Relaxed structures: SnC

Biaxial strain was applied to SnC in the (0001) plane. Positive strain is tensile. The atoms and the rest of the lattice relaxed, so that the only stress is the imposed one.

SnC (P63mc), +1% biaxial strain in the (0001) plane, relaxed in r2SCAN (VASP):
{"group": "P6_3mc", "cell": {"a": 3.604, "c": 11.63}, "sites": [["C", "2a", 0, 0, 0], ["C", "2b", "1/3", "2/3", 0.7505], ["Sn", "2a", 0, 0, 0.3117], ["Sn", "2b", "1/3", "2/3", 0.5617]]}

SnC (P63mc), +1% biaxial strain in the (0001) plane, relaxed in PBEsol (GPAW):
{"group": "P6_3mc", "cell": {"a": 3.587, "c": 11.571}, "sites": [["C", "2a", 0, 0, 0.0001], ["C", "2b", "1/3", "2/3", 0.7506], ["Sn", "2a", 0, 0, 0.3117], ["Sn", "2b", "1/3", "2/3", 0.5617]]}

SnC (P63mc), +2% biaxial strain in the (0001) plane, relaxed in r2SCAN (VASP):
{"group": "P6_3mc", "cell": {"a": 3.64, "c": 11.592}, "sites": [["C", "2a", 0, 0, 0.0004], ["C", "2b", "1/3", "2/3", 0.751], ["Sn", "2a", 0, 0, 0.3113], ["Sn", "2b", "1/3", "2/3", 0.5613]]}

SnC (P63mc), +2% biaxial strain in the (0001) plane, relaxed in PBEsol (GPAW):
{"group": "P6_3mc", "cell": {"a": 3.622, "c": 11.53}, "sites": [["C", "2a", 0, 0, 0.0005], ["C", "2b", "1/3", "2/3", 0.751], ["Sn", "2a", 0, 0, 0.3112], ["Sn", "2b", "1/3", "2/3", 0.5613]]}

SnC (P63mc), +3% biaxial strain in the (0001) plane, relaxed in r2SCAN (VASP):
{"group": "P6_3mc", "cell": {"a": 3.676, "c": 11.557}, "sites": [["C", "2a", 0, 0, 0.0008], ["C", "2b", "1/3", "2/3", 0.7513], ["Sn", "2a", 0, 0, 0.3109], ["Sn", "2b", "1/3", "2/3", 0.561]]}

SnC (P63mc), +3% biaxial strain in the (0001) plane, relaxed in PBEsol (GPAW):
{"group": "P6_3mc", "cell": {"a": 3.658, "c": 11.492}, "sites": [["C", "2a", 0, 0, 0.0009], ["C", "2b", "1/3", "2/3", 0.7515], ["Sn", "2a", 0, 0, 0.3108], ["Sn", "2b", "1/3", "2/3", 0.5609]]}

SnC (P63mc), +3% biaxial strain in the (0001) plane, other dimensions held, relaxed in r2SCAN (VASP):
{"group": "P6_3mc", "cell": {"a": 3.676, "c": 11.67}, "sites": [["C", "2a", 0, 0, 0.0004], ["C", "2b", "1/3", "2/3", 0.751], ["Sn", "2a", 0, 0, 0.3113], ["Sn", "2b", "1/3", "2/3", 0.5613]]}

SnC (P63mc), +3% biaxial strain in the (0001) plane, other dimensions held, relaxed in PBEsol (GPAW):
{"group": "P6_3mc", "cell": {"a": 3.658, "c": 11.613}, "sites": [["C", "2a", 0, 0, 0.0005], ["C", "2b", "1/3", "2/3", 0.751], ["Sn", "2a", 0, 0, 0.3112], ["Sn", "2b", "1/3", "2/3", 0.5613]]}
